Computed properties of Bi2RuFeO6 (P4/mmm)

The starting structure is that of BiFeO3 (R-3m), with 1/2 of the Fe replaced by Ru in one ordered arrangement.

The geometry is from PBEsol (VASP, 520 eV cutoff) under symmetry constraints. Single-point runs followed with LDA+U (GPAW; U = 3.3 eV on Co 3d, U = 4.0 eV on Fe 3d). Values from the machine-learned potential SevenNet-0 follow a separate relaxation.

Computing times, on virtual CPUs of a shared server
Method | k-points | One run
PBEsol (VASP) | 9×6×6 | not given
LDA+U (GPAW) | 9×6×6 | 3.3 min on 8 CPUs
r2SCAN (VASP) | 9×6×6 | not given
SevenNet-0 | n/a | under 1 s on 1 CPU
One run is the wall time to compute the 10-atom cell from scratch, at fixed geometry with those k-points, plus any analysis of its bands, orbitals and charges, which differs between methods.

A machine-learned potential finds that this structure, once disturbed, distorts and gains at least 182 meV per atom. The density of states is a broadened average over interpolated bands, and can be 20% or more from the value at the Fermi level itself. PBEsol often misses the gap of magnetic compounds like this one. Bulk Bi2RuFeO6 was computed with parallel spins. At its relaxed geometry under PBEsol, one antiparallel start ends about 30 meV per magnetic atom higher, and no other order was tried.

Property | Method and value
Formation energy (eV/atom) | PBEsol gives −0.989
Spin moment per atom (μB) | PBEsol gives 0.54, LDA+U gives 0.57
Volume per atom (Å³) | PBEsol gives 11.84, SevenNet-0 gives 12.48
Density of states at E_F (states/eV per atom) | PBEsol gives 0.45, LDA+U gives 0.38

It has no band gap in PBEsol, and the states at the Fermi level are mainly Fe d and Ru d.

At 0 K, SevenNet-0 finds it unstable, with imaginary vibration at the zone centre (down to 270i cm⁻¹).

data_Bi2RuFeO6
_symmetry_space_group_name_H-M 'P4/mmm'
_symmetry_Int_Tables_number 123
_cell_length_a 5.554
_cell_length_b 5.554
_cell_length_c 3.839
_cell_angle_alpha 90
_cell_angle_beta 90
_cell_angle_gamma 90
loop_
_atom_site_label
_atom_site_fract_x
_atom_site_fract_y
_atom_site_fract_z
O1 0 0 0
O2 0.2498 0.2498 0.5
O3 0.5 0.5 0
Fe1 0.5 0.5 0.5
Ru1 0 0 0.5
Bi1 0 0.5 0